Relaxed structures: PdAu

Biaxial strain was applied to PdAu in the (0001) plane. Positive strain is tensile. Indices refer to the conventional cell of the ordered crystal (R-3m). On the cubic axes of the simpler crystal in which Pd and Au aren't told apart, (0001) is of the type {111}. The atoms and the rest of the lattice relaxed, so that the only stress is the imposed one.

PdAu (R-3m), relaxed in PBEsol (GPAW):
{"group": "R-3m", "cell": {"a": 2.832, "c": 13.76}, "sites": [["Au", "3a", 0, 0, 0], ["Pd", "3b", 0, 0, 0.5]]}

PdAu (R-3m), -1% biaxial strain in the (0001) plane, relaxed in PBEsol (GPAW):
{"group": "R-3m", "cell": {"a": 2.804, "c": 13.902}, "sites": [["Au", "3a", 0, 0, 0], ["Pd", "3b", 0, 0, 0.5]]}

PdAu (R-3m), -0.5% biaxial strain in the (0001) plane, relaxed in PBEsol (GPAW):
{"group": "R-3m", "cell": {"a": 2.818, "c": 13.831}, "sites": [["Au", "3a", 0, 0, 0], ["Pd", "3b", 0, 0, 0.5]]}

PdAu (R-3m), +0.5% biaxial strain in the (0001) plane, relaxed in PBEsol (GPAW):
{"group": "R-3m", "cell": {"a": 2.847, "c": 13.687}, "sites": [["Au", "3a", 0, 0, 0], ["Pd", "3b", 0, 0, 0.5]]}

PdAu (R-3m), +1% biaxial strain in the (0001) plane, relaxed in PBEsol (GPAW):
{"group": "R-3m", "cell": {"a": 2.861, "c": 13.615}, "sites": [["Au", "3a", 0, 0, 0], ["Pd", "3b", 0, 0, 0.5]]}

PdAu (R-3m), +1% biaxial strain in the (0001) plane, other dimensions held, relaxed in PBEsol (GPAW):
{"group": "R-3m", "cell": {"a": 2.861, "c": 13.759}, "sites": [["Au", "3a", 0, 0, 0], ["Pd", "3b", 0, 0, 0.5]]}
